CsLuCdS3 (Cmcm)

CsLuCdS3 was derived from CsLuCdTe3 (Cmcm) by replacing Te by S.

Method
The geometry is from r2SCAN (VASP, 500 eV cutoff) under symmetry constraints. Single-point runs followed with the hybrid HSE06@PBE (GPAW). Values from PBEsol (VASP) and the machine-learned potential MACE-MPA-0 follow a separate relaxation.

Computing times, on virtual CPUs of a shared Intel Xeon server
Method | k-points | One run
r2SCAN (VASP) | 7×7×3 | not given
r2SCAN (GPAW) | 7×7×3 | 22 min on 8 CPUs
PBEsol (VASP) | 7×7×3 | not given
SCAN (VASP) | 7×7×3 | not given
HSE06@PBE (GPAW) | 4×4×2 | 11 min on 8 CPUs
MACE-MPA-0 | n/a | under 1 s on 1 CPU
One run is the wall time to compute the 12-atom cell from scratch, at fixed geometry with those k-points, plus any analysis of its bands, orbitals and charges, which differs between methods.

The formation energy's elemental references include the S8 molecule.

Structure
The crystal is orthorhombic (Cmcm). Its primitive cell in POSCAR format:
CsLuCdS3
1.0
-4.0738 0 0
-2.0369 7.82 0
0 0 -10.6518
Cd S Cs Lu
2 6 2 2
Direct
0.546 0.9079 0.75
0.454 0.0921 0.25
0.6139 0.7722 0.9597
0.3861 0.2278 0.0403
0.0527 0.8945 0.25
0.9473 0.1055 0.75
0.6139 0.7722 0.5403
0.3861 0.2278 0.4597
0.2625 0.475 0.75
0.7375 0.525 0.25
0 0 0.5
0 0 0

Lu has 6 S at 2.74 to 2.79 Å.

Properties
Property | r2SCAN | HSE06@PBE | PBEsol | MACE-MPA-0
Band gap (eV) | 3.24 | 3.69 | 2.63 | n/a
Formation energy (eV/atom) | −1.645 | n/a | −1.425 | −1.414
Volume per atom (Å³) | 28.28 | n/a | 27.01 | 29.10
Bulk modulus (GPa) | n/a | n/a | n/a | 23
Harmonic-mean hole mass (m_e) | 0.76 | n/a | 0.61 | n/a

In r2SCAN the valence edge is mainly S p.

Stability
At 0 K, MACE-MPA-0 finds no imaginary vibration in a supercell of 24 atoms.